Tetragonal ZrV2Al2 from first principles

ZrV2Al2 was modelled from ZrTi2Al2 (P4/mbm) by replacing Ti by V.

We optimised the atoms and lattice with plane-wave r2SCAN in our DFT code, keeping the symmetry. For comparison we relaxed it with the hybrid HSE06 (our DFT code).

Computing times, on virtual CPUs of a shared AMD EPYC server
Method | k-points | One run
r2SCAN (our DFT code) | 5×5×11 | 37 s on 1 CPU
r2SCAN (VASP) | 5×5×11 | not given
r2SCAN+SOC (our DFT code) | 5×5×11 | 62 s on 4 CPUs
HSE06 (our DFT code) | 5×5×10 | 37 s on 6 CPUs
One run is the wall time to compute the 10-atom cell from scratch, at fixed geometry with those k-points, plus any analysis of its bands, orbitals and charges, which differs between methods.

HSE06 tends to make a metal's bands too wide and its moments too large, so a GGA is often nearer to measurement.

Property | Method and value
Formation energy (eV/atom) | r2SCAN gives −0.170, HSE06 gives −0.172
Volume per atom (Å³) | r2SCAN gives 16.13, HSE06 gives 15.94

It has no band gap in r2SCAN, and the states at the Fermi level are mainly V d. It has none in HSE06 either.

At 0 K, PBEsol in our DFT code finds no imaginary vibration in a supercell of 160 atoms, though the machine-learned potential MACE-MPA-0 finds it unstable, with imaginary vibration in a supercell of 40 atoms (down to 65i cm⁻¹).

The crystal is tetragonal (P4/mbm). Its primitive cell in extended XYZ format, in Å:
10
Lattice="7.2014 0 0 0 7.2014 0 0 0 3.1102" pbc="T T T"
Al 2.71 6.311 0
Al 4.491 0.89 0
Al 0.89 2.71 0
Al 6.311 4.491 0
V 1.246 4.847 1.555
V 5.955 2.355 1.555
V 2.355 1.246 1.555
V 4.847 5.955 1.555
Zr 0 0 0
Zr 3.601 3.601 0